Relaxed structures: GeSi2O6

The amount of Ga in GeSi2O6 was varied, by putting it in place of one Si atom in cells of 36 and 18 atoms. In each cell the atoms and the lattice relaxed.

Ga substituting for Si in GeSi2O6 (C2), 12.5% Ga, spin-polarized, relaxed in r2SCAN:
36
Lattice="-0.0685 4.9561 5.5127 0.0114 -4.9383 5.4968 8.6886 -0.0702 -0.045" pbc="T T T"
O 4.029 0.852 1.261
Si 6.686 -1.231 1.782
Ga 2.414 1.38 1.858
O 6.818 0.242 2.43
O 2.537 -2.07 2.456
O 6.178 -2.239 2.944
O 1.773 0.359 3.224
Si 6.319 1.235 3.611
Si 1.98 -1.167 3.689
O 0.545 -1.737 4.176
O 4.883 0.766 4.201
O 0.517 3.323 4.183
O 7.311 -3.74 4.837
O 7.402 1.214 4.824
O 3.028 -1.225 4.933
O 2.957 3.806 4.967
Ge 8.617 -2.777 5.438
Ge 4.288 -0.182 5.532
Ge -0.048 2.326 5.492
Ge 4.339 4.746 5.477
O 1.175 -3.772 6.034
O 5.583 3.672 6.043
O 5.539 -1.215 6.134
O 1.203 1.334 6.171
O 8.07 -1.73 6.709
O 8.067 3.269 6.737
O 3.707 0.878 6.779
Si 6.654 -1.229 7.311
Si 2.288 1.39 7.372
O 6.864 0.261 7.9
O 2.59 -1.863 7.96
O 6.176 -2.214 8.503
O 1.777 0.471 8.617
Si 6.27 1.229 9.053
Si 1.959 -1.035 9.191
O 4.83 0.68 9.544

Ga substituting for Si in GeSi2O6 (C2), 12.5% Ga, spin-polarized, relaxed in PBE:
36
Lattice="-0.0683 5.0562 5.5965 0.0133 -5.0455 5.5872 8.8649 -0.0717 -0.043" pbc="T T T"
O 4.068 0.883 1.275
Si 6.8 -1.269 1.805
Ga 2.418 1.398 1.883
O 2.587 -2.17 2.527
O 6.941 0.188 2.517
O 6.305 -2.344 2.929
O 1.855 0.315 3.257
Si 6.473 1.24 3.678
Si 2.061 -1.212 3.751
O 0.604 -1.743 4.27
O 5.03 0.801 4.313
O 0.566 3.404 4.267
O 7.482 -3.767 4.89
O 7.594 1.257 4.876
O 3.145 -1.259 4.984
O 3.044 3.911 5.013
Ge 8.797 -2.798 5.527
Ge 4.38 -0.176 5.625
Ge -0.044 2.399 5.577
Ge 4.422 4.876 5.559
O 1.155 -3.829 6.148
O 5.674 3.785 6.149
O 5.621 -1.23 6.273
O 1.196 1.383 6.295
O 8.2 -1.732 6.792
O 8.196 3.362 6.812
O 3.739 0.894 6.865
Si 6.769 -1.278 7.437
Si 2.312 1.395 7.489
O 2.627 -1.943 8.098
O 6.99 0.203 8.08
O 6.319 -2.326 8.605
O 1.815 0.434 8.724
Si 6.416 1.244 9.196
Si 2.021 -1.075 9.327
O 4.958 0.73 9.724

Ga substituting for Si in GeSi2O6 (C2), 25% Ga, spin-polarized, relaxed in r2SCAN:
18
Lattice="0.0305 -4.9497 0.0044 -4.3387 2.5018 0.0206 0.0569 0.0095 -11.1912" pbc="T T T"
O -3.011 -1.272 -10.715
O -0.27 -1.667 -9.902
Ga -1.882 -1.09 -9.285
O -1.694 0.602 -8.643
O -2.552 -2.045 -7.881
Si -2.306 -3.56 -7.381
O -3.754 0.769 -6.897
O -1.291 -3.643 -6.109
Ge 0.03 -2.653 -5.557
O -3.069 -1.17 -4.892
O -0.537 -1.596 -4.301
Si -1.968 -1.137 -3.698
O -1.796 0.348 -3.089
O -2.454 -2.137 -2.522
Si -2.342 1.326 -1.915
O -3.788 0.799 -1.411
O -1.3 -3.647 -0.644
Ge -4.307 -0.178 -0.059

Ga substituting for Si in GeSi2O6 (C2), 25% Ga, spin-polarized, relaxed in PBE:
18
Lattice="0.041 -5.0688 0.0045 -4.4364 2.5706 0.0234 0.0647 0.0098 -11.3748" pbc="T T T"
O -3.089 -1.255 -10.886
O -0.304 -1.685 -10.084
Ga -1.943 -1.13 -9.439
O -1.723 0.56 -8.741
O -2.576 -2.151 -8.04
Si -2.317 -3.664 -7.499
O -3.791 0.8 -6.985
O -1.288 -3.699 -6.213
Ge 0.033 -2.68 -5.641
O -3.179 -1.155 -4.927
O -0.589 -1.586 -4.413
Si -2.031 -1.173 -3.76
O -1.842 0.297 -3.086
O -2.481 -2.25 -2.622
Si -2.369 1.348 -1.948
O -3.835 0.858 -1.411
O -1.292 -3.695 -0.681
Ge -4.394 -0.139 -0.058
